Relaxed structures: TaSe2

The amount of V in TaSe2 was varied, by putting it in place of one Ta atom (site 2 of 2) in cells of 48 and 12 atoms. In each cell the atoms and the lattice relaxed.

TaSe2 (P63/mmc), relaxed in optB86b-vdW (VASP):
{"group": "P6_3/mmc", "cell": {"a": 3.455, "c": 25.218}, "sites": [["Se", "4f", "1/3", "2/3", 0.0664], ["Se", "4f", "1/3", "2/3", 0.6835], ["Ta", "2a", 0, 0, 0], ["Ta", "2b", 0, 0, 0.25]]}

TaSe2 (P63/mmc), relaxed in SCAN+rVV10 (VASP):
{"group": "P6_3/mmc", "cell": {"a": 3.457, "c": 25.349}, "sites": [["Se", "4f", "1/3", "2/3", 0.0647], ["Se", "4f", "1/3", "2/3", 0.685], ["Ta", "2a", 0, 0, 0], ["Ta", "2b", 0, 0, 0.25]]}

V substituting for Ta (site 2 of 2) in TaSe2 (P63/mmc), 6.25% V, spin-polarized, relaxed in r2SCAN+D3(BJ) (our DFT code):
{"group": "P-6m2", "cell": {"a": 6.928, "c": 25.254}, "sites": [["Se", "2h", "1/3", "2/3", 0.0641], ["Se", "2h", "1/3", "2/3", 0.3142], ["Se", "2i", "2/3", "1/3", 0.1842], ["Se", "2i", "2/3", "1/3", 0.4344], ["Se", "6n", 0.1666, 0.3333, 0.4343], ["Se", "6n", 0.1667, 0.3333, 0.1843], ["Se", "6n", 0.3291, 0.1645, 0.0648], ["Se", "6n", 0.3334, 0.1667, 0.3142], ["Ta", "1b", 0, 0, 0.5], ["Ta", "2g", 0, 0, 0.2493], ["Ta", "3j", 0.5046, 0.0093, 0], ["Ta", "3k", 0.0003, 0.5002, 0.5], ["Ta", "6n", 0.0001, 0.5001, 0.2492], ["V", "1a", 0, 0, 0]]}

V substituting for Ta (site 2 of 2) in TaSe2 (P63/mmc), 6.25% V, spin-polarized, relaxed in rVV10 (our DFT code):
{"group": "P-6m2", "cell": {"a": 7.022, "c": 25.405}, "sites": [["Se", "2h", "1/3", "2/3", 0.0649], ["Se", "2h", "1/3", "2/3", 0.3156], ["Se", "2i", "2/3", "1/3", 0.1836], ["Se", "2i", "2/3", "1/3", 0.4337], ["Se", "6n", 0.1666, 0.3333, 0.4337], ["Se", "6n", 0.1667, 0.3333, 0.1837], ["Se", "6n", 0.3272, 0.1636, 0.0655], ["Se", "6n", 0.3334, 0.1667, 0.3156], ["Ta", "1b", 0, 0, 0.5], ["Ta", "2g", 0, 0, 0.2497], ["Ta", "3j", 0.5044, 0.0088, 0], ["Ta", "3k", 0.0002, 0.5001, 0.5], ["Ta", "6n", 0.0002, 0.5001, 0.2496], ["V", "1a", 0, 0, 0]]}

V substituting for Ta (site 2 of 2) in TaSe2 (P63/mmc), 6.25% V, spin-polarized, relaxed in SCAN+rVV10 (VASP) (doubtful):
{"group": "P-6m2", "cell": {"a": 6.911, "c": 25.401}, "sites": [["Se", "2h", "1/3", "2/3", 0.0635], ["Se", "2h", "1/3", "2/3", 0.3139], ["Se", "2i", "2/3", "1/3", 0.1846], ["Se", "2i", "2/3", "1/3", 0.4374], ["Se", "6n", 0.1654, 0.3309, 0.4344], ["Se", "6n", 0.1666, 0.3333, 0.1847], ["Se", "6n", 0.3291, 0.1645, 0.0645], ["Se", "6n", 0.3337, 0.1668, 0.3139], ["Ta", "1b", 0, 0, 0.5], ["Ta", "2g", 0, 0, 0.2493], ["Ta", "3j", 0.5051, 0.0103, 0], ["Ta", "3k", 0.0142, 0.5071, 0.5], ["Ta", "6n", 0, 0.5, 0.2492], ["V", "1a", 0, 0, 0]]}

V substituting for Ta (site 2 of 2) in TaSe2 (P63/mmc), 6.25% V, spin-polarized, relaxed in HSE06+D3(BJ) (our DFT code):
{"group": "P-6m2", "cell": {"a": 6.808, "c": 24.153}, "sites": [["Se", "2h", "1/3", "2/3", 0.0665], ["Se", "2h", "1/3", "2/3", 0.3175], ["Se", "2i", "2/3", "1/3", 0.1805], ["Se", "2i", "2/3", "1/3", 0.4314], ["Se", "6n", 0.1666, 0.3332, 0.4312], ["Se", "6n", 0.1667, 0.3335, 0.1807], ["Se", "6n", 0.3286, 0.1643, 0.0681], ["Se", "6n", 0.3334, 0.1667, 0.3175], ["Ta", "1b", 0, 0, 0.5], ["Ta", "2g", 0, 0, 0.2491], ["Ta", "3j", 0.5064, 0.0127, 0], ["Ta", "3k", 0.0005, 0.5003, 0.5], ["Ta", "6n", 0.0001, 0.5, 0.249], ["V", "1a", 0, 0, 0]]}

V substituting for Ta (site 2 of 2) in TaSe2 (P63/mmc), 25% V, spin-polarized, relaxed in r2SCAN+D3(BJ) (our DFT code) (doubtful):
12
Lattice="3.448 0 0 -1.724 2.9861 0 0 0 25.1075" pbc="T T T"
Ta 0 0 0.074
Se 0 1.991 1.719
Se 1.724 0.995 4.734
V 0 0 6.277
Se 1.724 0.995 7.82
Se 0 1.991 10.835
Ta 0 0 12.48
Se 1.724 0.995 14.128
Se 0 1.991 17.169
Ta 0 0 18.831
Se 0 1.991 20.492
Se 1.724 0.995 23.533

V substituting for Ta (site 2 of 2) in TaSe2 (P63/mmc), 25% V, spin-polarized, relaxed in rVV10 (our DFT code):
12
Lattice="3.4871 0 0 -1.7436 3.02 0 0 0 25.3146" pbc="T T T"
Ta 0 0 0.062
Se 0 2.013 1.749
Se 1.744 1.007 4.757
V 0 0 6.329
Se 1.744 1.007 7.9
Se 0 2.013 10.909
Ta 0 0 12.595
Se 1.744 1.007 14.284
Se 0 2.013 17.294
Ta 0 0 18.986
Se 0 2.013 20.678
Se 1.744 1.007 23.688

V substituting for Ta (site 2 of 2) in TaSe2 (P63/mmc), 25% V, spin-polarized, relaxed in optB86b-vdW (VASP):
12
Lattice="3.426 0 0 -1.713 2.967 0 0 0 25.0876" pbc="T T T"
Ta 0 0 0.077
Se 0 1.978 1.764
Se 1.713 0.989 4.712
V 0 0 6.272
Se 1.713 0.989 7.832
Se 0 1.978 10.78
Ta 0 0 12.467
Se 1.713 0.989 14.156
Se 0 1.978 17.129
Ta 0 0 18.816
Se 0 1.978 20.503
Se 1.713 0.989 23.475

V substituting for Ta (site 2 of 2) in TaSe2 (P63/mmc), 25% V, spin-polarized, relaxed in SCAN+rVV10 (VASP):
12
Lattice="3.4393 0 0 -1.7196 2.9785 0 0 0 25.2979" pbc="T T T"
Ta 0 0 0.078
Se 0 1.986 1.725
Se 1.72 0.993 4.781
V 0 0 6.324
Se 1.72 0.993 7.868
Se 0 1.986 10.924
Ta 0 0 12.571
Se 1.72 0.993 14.22
Se 0 1.986 17.319
Ta 0 0 18.973
Se 0 1.986 20.628
Se 1.72 0.993 23.726

V substituting for Ta (site 2 of 2) in TaSe2 (P63/mmc), 25% V, spin-polarized, relaxed in HSE06+D3(BJ) (our DFT code):
12
Lattice="3.3918 0 0 -1.6959 2.9373 0 0 0 23.9543" pbc="T T T"
Ta 0 0 0.083
Se 0 1.958 1.74
Se 1.696 0.979 4.46
V 0 0 5.989
Se 1.696 0.979 7.517
Se 0 1.958 10.238
Ta 0 0 11.894
Se 1.696 0.979 13.553
Se 0 1.958 16.302
Ta 0 0 17.966
Se 0 1.958 19.63
Se 1.696 0.979 22.379
